CoPdPt2Ge2Si2 (I4mm)

CoPdPt2Ge2Si2 was derived from PdNiGeSi (Pmm2; itself made from NiSi by substitution) by replacing Ni by Pt, then replacing 50% of the Pd by Co in an ordered pattern.

PBEsol: plane-wave DFT (VASP), gave the structure
MACE-MPA-0: machine-learned potential, relaxed for itself

Computing times, on virtual CPUs of a shared server
Method | k-points | One run
PBEsol (VASP) | 8×8×8 | 2.9 min on 1 CPU
MACE-MPA-0 | n/a | under 1 s on 1 CPU
One run is the wall time to compute the 8-atom cell from scratch, at fixed geometry with those k-points, plus any analysis of its bands, orbitals and charges, which differs between methods.

The density of states is a broadened average over interpolated bands, and can be 20% or more from the value at the Fermi level itself. The properties listed below are for a state with no moment on Co.

The crystal is tetragonal (I4mm). Its primitive cell in POSCAR format:
CoPdPt2Ge2Si2
1.0
-3.3794 3.3794 0
-3.3794 -3.3794 0
3.3794 0 4.9497
Si Pt Ge Co Pd
2 2 2 1 1
Direct
0.4156 0.9156 0.8312
0.9156 0.4156 0.8312
0.1694 0.6694 0.3389
0.6694 0.1694 0.3389
0.0879 0.0879 0.1758
0.569 0.569 0.1381
0.3384 0.3384 0.6768
0.8346 0.8346 0.6692

At 0 K, MACE-MPA-0 finds a vibration that is very soft or unstable. Its PBEsol energy of mixing from PdPtGeSi and CoPtGeSi in the P4mm structure is −16 meV/atom.

Property | PBEsol | MACE-MPA-0
Formation energy (eV/atom) | −0.457 | −0.360
Volume per atom (Å³) | 14.13 | 14.51
Bulk modulus (GPa) | n/a | 164
Density of states within 0.4 eV of E_F (states/eV per atom) | 0.24 | n/a

It has no band gap in PBEsol.